Hf5V4Fe11 (I4/m)

The starting structure is that of Hf9Ni11 (I4/m), with the Hf on one of its sites replaced by V, and Ni replaced by Fe.

VASP relaxed the atoms and the lattice in PBE, with PBE PAW potentials (V_pv, Fe_pv, Hf_pv), a 520 eV cutoff, Gaussian smearing of 0.1 eV and 5×5×5 k-points along the computed cell's own vectors. The spins are collinear and spin–orbit coupling is left out, so no moment has an orbital part. An atom's moment is the part within a sphere round it, so the atoms' moments needn't add up to the cell's. In a test, such moments on V to Ni lay typically 0.2 to 0.4 μB from measured ordered moments.

Computing times, on virtual CPUs of a shared Intel Xeon server
Method | k-points | Work | Runs | Total CPU time
PBE (VASP) | 5×5×5 | 1 cell of 20 atoms, relaxed | 2 | 2 h
A total includes any relaxation, mostly from another method's geometry, and further runs for band edges, spin states, other properties or references, whose cells and meshes can differ.

The PBE formation energy is against the pure elements, each relaxed by the same method, and has no fitted corrections. In a test on known compounds, such values lay typically 0.05 eV per atom from measured enthalpies, and over 0.18 in one case of ten. It doesn't show whether the crystal is stable against other compounds.

Property | Method and value
Net spin moment of the 20-atom cell | PBE gives 7.55 μB
Formation energy | PBE gives −0.141 eV/atom
Volume | PBE gives 13.66 Å³ per atom

In PBE the state given has antiparallel spins that don't cancel, and no gap or one of under 0.1 eV. Its spins started with sizes of 2.5 μB on V and 3 μB on Fe. The crystal was relaxed from a start with parallel spins. No other order was tried, so the true one is left open. The relaxation kept the symmetry of the atoms and their starting spins. Any distortions of under 0.02 Å were then averaged out.

The crystal is tetragonal, I4/m (No. 87), with a = 9.527 Å, c = 6.020 Å. These and the sites are of the conventional cell, and the computed one has 20 atoms.

Element | Site | Position | Spin moment in PBE (μB)
V | 8h | 0.2124, 0.4035, 0 | −0.55
Fe | 2b | 0, 0, 1/2 | 2.74
Fe | 4d | 0, 1/2, 1/4 | 0.42
Fe | 16i | 0.1020, 0.2001, 0.2620 | 1.02
Hf | 2a | 0, 0, 0 | −0.29
Hf | 8h | 0.3033, 0.0967, 0 | −0.21